Hf3Ta3Al6C10 (P-3m1)

This crystal was built from Hf3Zr3Al6C10 (P-3m1; itself made from Hf3Al3C5 by substitution) by replacing Zr by Ta.

How was it computed?
We optimised the atoms and lattice with plane-wave PBEsol in GPAW, keeping the symmetry. For comparison we relaxed it with the machine-learned potential SevenNet-l3i5.

Computing times, on virtual CPUs of a shared server
Method | k-points | One run
PBEsol (GPAW) | 10×10×1 | 1.9 min on 8 CPUs
r2SCAN (VASP) | 10×10×1 | not given
SevenNet-l3i5 | n/a | 2.1 s on 1 CPU
One run is the wall time to compute the 22-atom cell from scratch, at fixed geometry with those k-points, plus any analysis of its bands, orbitals and charges, which differs between methods.

The density of states is a broadened average over interpolated bands, and can be 20% or more from the value at the Fermi level itself. The formation energy's elemental references include diamond-cubic C.

Where are the atoms?
The crystal is trigonal (P-3m1). Its primitive cell in POSCAR format:
Hf3Ta3Al6C10
1.0
0 2.8431 1.6415
0 -2.8431 1.6415
26.9136 0 0
C Al Ta Hf
10 6 3 3
Direct
0.6667 0.3333 0.5504
0 0 0.3463
0 0 0.857
0.3333 0.6667 0.4496
0.3333 0.6667 0.0461
0.6667 0.3333 0.9539
0 0 0.143
0 0 0.6537
0.3333 0.6667 0.2453
0.6667 0.3333 0.7547
0.3333 0.6667 0.3214
0.6667 0.3333 0.8293
0 0 0.2484
0.6667 0.3333 0.6786
0.3333 0.6667 0.1707
0 0 0.7516
0.6667 0.3333 0.0895
0.3333 0.6667 0.9105
0 0 0
0.6667 0.3333 0.4045
0.3333 0.6667 0.5955
0 0 0.5

What does the calculation predict?
Formation energy (eV/atom): PBEsol gives −0.460, SevenNet-l3i5 gives −0.513
Volume per atom (Å³): PBEsol gives 11.42, SevenNet-l3i5 gives 11.62
Bulk modulus (GPa): SevenNet-l3i5 gives 212
Density of states within 0.4 eV of E_F (states/eV per atom): PBEsol gives 0.18

It has no band gap in PBEsol.

What is known of its stability?
At 0 K, SevenNet-l3i5 finds no imaginary vibration at the zone centre.